MoSn2 (I4/mcm)

The starting structure is a calculated one from the Alexandria database (agm005541841).

How was it computed?
Our DFT code relaxed the cell in r2SCAN, with our DFT code's soft PAW datasets, plane waves to 500 eV, Gaussian smearing of 0.1 eV. A copy was also relaxed with the hybrid HSE06 (our DFT code).

Computing times, on virtual CPUs of a shared AMD EPYC server
Method | k-points | One run
r2SCAN (our DFT code) | 8×8×8 | 51 s on 1 CPU
rSCAN (VASP) | 8×8×8 | not given
OFR2 (VASP) | 8×8×8 | not given
HSE06 (our DFT code) | 7×7×7 | 44 s on 6 CPUs
HSEsol+SOC (our DFT code) | 7×7×7 | 2.1 min on 16 CPUs
PBEsol+DMFT (w2dynamics) | 8×8×8 | not given
One run is the wall time to compute the 6-atom cell from scratch, at fixed geometry with those k-points, plus any analysis of its bands, orbitals and charges, which differs between methods. DMFT's k-points and times are for primitive cells, which can have fewer atoms, and one run covers its bands and all the iterations of its loop.

The plasma energy is the unscreened one, from the bands' slopes on the Fermi surface, which was sampled on a fine grid of its own, and not on the k-mesh. It is not the plasmon's energy, which is shifted by transitions between bands. Among metals that have been measured, Drude fits to optical data mostly come within 10% of such values for simple and noble metals. They are up to about 40% lower for transition metals and their compounds, and lower still for strongly correlated ones. The mean over directions is a root mean square. The resistivity is only the part that phonons cause in a perfect, ordered crystal, by the Boltzmann equation with harmonic phonons and no thermal expansion. In tests, half of 74 compounds measured 1.1 to 2 times r2SCAN's value, or 1.2 to 2.1 times PBEsol's, in part from their defects. A quarter measured more, carbides often several times as much, and a few about a third less than was computed. The mean over directions is the inverse of the mean conductivity, and is near a polycrystal's value. HSE06 tends to make a metal's bands too wide and its moments too large, so a GGA is often nearer to measurement.

Where are the atoms?
The crystal is tetragonal (I4/mcm). Its primitive cell in extended XYZ format, in Å:
6
Lattice="-3.3934 3.3934 2.7061 3.3934 -3.3934 2.7061 3.3934 3.3934 -2.7061" pbc="T T T"
Mo 0 0 4.059
Mo 0 0 1.353
Sn 4.441 1.048 0
Sn -1.048 2.345 2.706
Sn 2.345 1.048 2.706
Sn 1.048 2.345 0

What does the calculation predict?
Property | r2SCAN | HSE06
Formation energy (eV/atom) | 0.065 | 0.014
Volume per atom (Å³) | 20.77 | 20.45
Resistivity from phonons at 300 K (mean over directions), in μΩ cm | 24.2 | n/a
Drude plasma energy (mean over directions), in eV | 3.10 | n/a

It has no band gap in r2SCAN, and the states at the Fermi level are mainly Mo d. It has none in HSE06 or HSEsol+SOC either. Dynamical mean-field theory (PBEsol+DMFT in w2dynamics; U = 3.2 eV and J = 0.53 eV on Mo d) describes the paramagnet at 600 K. Such results depend on U and J. The paramagnet is a Fermi liquid. It has a mass enhancement of 1.1 and no large unscreened d moment.

What is known of its stability?
At 0 K, r2SCAN finds no imaginary vibration in a supercell of 48 atoms. In r2SCAN it is unstable against its elements.